Relaxed structures: La2Rh3Ge

In La2Rh3Ge, one Ge atom in 6 was replaced by Al or Sb. All runs used one cell of 36 atoms, in which the atoms and the lattice relaxed.

La2Rh3Ge (P63/mmc), relaxed in r2SCAN+D3(BJ)-ATM:
{"group": "P6_3/mmc", "cell": {"a": 5.662, "c": 8.136}, "sites": [["Ge", "2a", 0, 0, 0], ["La", "4f", "1/3", "2/3", 0.0626], ["Rh", "6h", 0.1664, 0.3329, 0.75]]}

La2Rh3Ge (P63/mmc), relaxed in HSE06:
{"group": "P6_3/mmc", "cell": {"a": 5.685, "c": 8.084}, "sites": [["Ge", "2a", 0, 0, 0], ["La", "4f", "1/3", "2/3", 0.5608], ["Rh", "6h", 0.1656, 0.3312, 0.25]]}

La2Rh3Ge (P63/mmc), relaxed in HSEsol:
{"group": "P6_3/mmc", "cell": {"a": 5.626, "c": 8.022}, "sites": [["Ge", "2a", 0, 0, 0], ["La", "4f", "1/3", "2/3", 0.0617], ["Rh", "6h", 0.1658, 0.3316, 0.75]]}

Al substituting for Ge in La2Rh3Ge (P63/mmc), 1 in 6, relaxed in r2SCAN:
{"group": "R-3", "cell": {"a": 9.867, "c": 24.383}, "sites": [["Al", "3a", 0, 0, 0], ["Ge", "3b", 0, 0, 0.5], ["Ge", "6c", 0, 0, 0.1661], ["Ge", "6c", 0, 0, 0.333], ["La", "18f", 0.0003, 0.6658, 0.9793], ["La", "18f", 0.0008, 0.6645, 0.8537], ["Rh", "18f", 0.0002, 0.1666, 0.9169], ["Rh", "18f", 0.0002, 0.8342, 0.4166], ["Rh", "18f", 0.0003, 0.1661, 0.2494]]}

Al substituting for Ge in La2Rh3Ge (P63/mmc), 1 in 6, relaxed in PBEsol:
{"group": "R-3", "cell": {"a": 9.738, "c": 24.248}, "sites": [["Al", "3a", 0, 0, 0], ["Ge", "3b", 0, 0, 0.5], ["Ge", "6c", 0, 0, 0.1665], ["Ge", "6c", 0, 0, 0.3332], ["La", "18f", 0.0004, 0.6659, 0.9787], ["La", "18f", 0.0005, 0.6652, 0.8544], ["Rh", "18f", 0.0001, 0.1675, 0.9165], ["Rh", "18f", 0.0002, 0.8331, 0.4166], ["Rh", "18f", 0.0002, 0.1671, 0.2498]]}

Al substituting for Ge in La2Rh3Ge (P63/mmc), 1 in 6, relaxed in r2SCAN+D3(BJ)-ATM:
{"group": "R-3", "cell": {"a": 9.832, "c": 24.306}, "sites": [["Al", "3a", 0, 0, 0], ["Ge", "3b", 0, 0, 0.5], ["Ge", "6c", 0, 0, 0.1661], ["Ge", "6c", 0, 0, 0.3331], ["La", "18f", 0.0002, 0.6657, 0.9792], ["La", "18f", 0.0008, 0.6648, 0.8538], ["Rh", "18f", 0.0001, 0.1668, 0.9169], ["Rh", "18f", 0.0003, 0.834, 0.4166], ["Rh", "18f", 0.0003, 0.1663, 0.2494]]}

Al substituting for Ge in La2Rh3Ge (P63/mmc), 1 in 6, relaxed in HSE06:
{"group": "R-3", "cell": {"a": 9.874, "c": 24.155}, "sites": [["Al", "3a", 0, 0, 0], ["Ge", "3b", 0, 0, 0.5], ["Ge", "6c", 0, 0, 0.166], ["Ge", "6c", 0, 0, 0.3329], ["La", "18f", 0.0002, 0.6657, 0.9797], ["La", "18f", 0.0013, 0.6638, 0.8531], ["Rh", "18f", 0.0001, 0.1661, 0.9169], ["Rh", "18f", 0.0002, 0.8349, 0.4165], ["Rh", "18f", 0.0004, 0.1654, 0.2492]]}

Al substituting for Ge in La2Rh3Ge (P63/mmc), 1 in 6, relaxed in HSEsol:
{"group": "R-3", "cell": {"a": 9.771, "c": 23.968}, "sites": [["Al", "3a", 0, 0, 0], ["Ge", "3b", 0, 0, 0.5], ["Ge", "6c", 0, 0, 0.1661], ["Ge", "6c", 0, 0, 0.3329], ["La", "18f", 0.0001, 0.6657, 0.9794], ["La", "18f", 0.0012, 0.664, 0.8535], ["Rh", "18f", 0.0001, 0.1665, 0.9166], ["Rh", "18f", 0.0003, 0.1656, 0.2493], ["Rh", "18f", 0.0003, 0.8347, 0.4165]]}

Sb substituting for Ge in La2Rh3Ge (P63/mmc), 1 in 6, relaxed in r2SCAN:
{"group": "R-3", "cell": {"a": 9.853, "c": 24.706}, "sites": [["Ge", "3b", 0, 0, 0.5], ["Ge", "6c", 0, 0, 0.1683], ["Ge", "6c", 0, 0, 0.3338], ["La", "18f", 0.0001, 0.6636, 0.0211], ["La", "18f", 0.0008, 0.6655, 0.8122], ["Rh", "18f", 0.0004, 0.8339, 0.2511], ["Rh", "18f", 0.0004, 0.1663, 0.4164], ["Rh", "18f", 0.0005, 0.8311, 0.9121], ["Sb", "3a", 0, 0, 0]]}

Sb substituting for Ge in La2Rh3Ge (P63/mmc), 1 in 6, relaxed in PBEsol:
{"group": "R-3", "cell": {"a": 9.731, "c": 24.53}, "sites": [["Ge", "3b", 0, 0, 0.5], ["Ge", "6c", 0, 0, 0.1682], ["Ge", "6c", 0, 0, 0.3337], ["La", "18f", 0.0001, 0.3363, 0.0217], ["La", "18f", 0.0005, 0.3348, 0.8115], ["Rh", "18f", 0.0003, 0.1674, 0.2509], ["Rh", "18f", 0.0003, 0.8331, 0.4165], ["Rh", "18f", 0.0004, 0.1702, 0.9126], ["Sb", "3a", 0, 0, 0]]}

Sb substituting for Ge in La2Rh3Ge (P63/mmc), 1 in 6, relaxed in r2SCAN+D3(BJ)-ATM:
{"group": "R-3", "cell": {"a": 9.82, "c": 24.621}, "sites": [["Ge", "3b", 0, 0, 0.5], ["Ge", "6c", 0, 0, 0.1683], ["Ge", "6c", 0, 0, 0.3338], ["La", "18f", 0, 0.6636, 0.9789], ["La", "18f", 0.0006, 0.3351, 0.812], ["Rh", "18f", 0.0003, 0.1666, 0.2511], ["Rh", "18f", 0.0003, 0.8339, 0.4164], ["Rh", "18f", 0.0005, 0.1695, 0.9122], ["Sb", "3a", 0, 0, 0]]}

Sb substituting for Ge in La2Rh3Ge (P63/mmc), 1 in 6, relaxed in HSE06:
{"group": "R-3", "cell": {"a": 9.862, "c": 24.446}, "sites": [["Ge", "3b", 0, 0, 0.5], ["Ge", "6c", 0, 0, 0.1683], ["Ge", "6c", 0, 0, 0.3339], ["La", "18f", 0.0002, 0.6642, 0.9797], ["La", "18f", 0.0012, 0.336, 0.8124], ["Rh", "18f", 0.0004, 0.1683, 0.9123], ["Rh", "18f", 0.0005, 0.1659, 0.2512], ["Rh", "18f", 0.0005, 0.8348, 0.4164], ["Sb", "3a", 0, 0, 0]]}

Sb substituting for Ge in La2Rh3Ge (P63/mmc), 1 in 6, relaxed in HSEsol:
{"group": "R-3", "cell": {"a": 9.758, "c": 24.257}, "sites": [["Ge", "3b", 0, 0, 0.5], ["Ge", "6c", 0, 0, 0.1683], ["Ge", "6c", 0, 0, 0.3338], ["La", "18f", 0.0001, 0.6639, 0.9792], ["La", "18f", 0.001, 0.3356, 0.8121], ["Rh", "18f", 0.0003, 0.8344, 0.4165], ["Rh", "18f", 0.0003, 0.1662, 0.2511], ["Rh", "18f", 0.0004, 0.1686, 0.9125], ["Sb", "3a", 0, 0, 0]]}
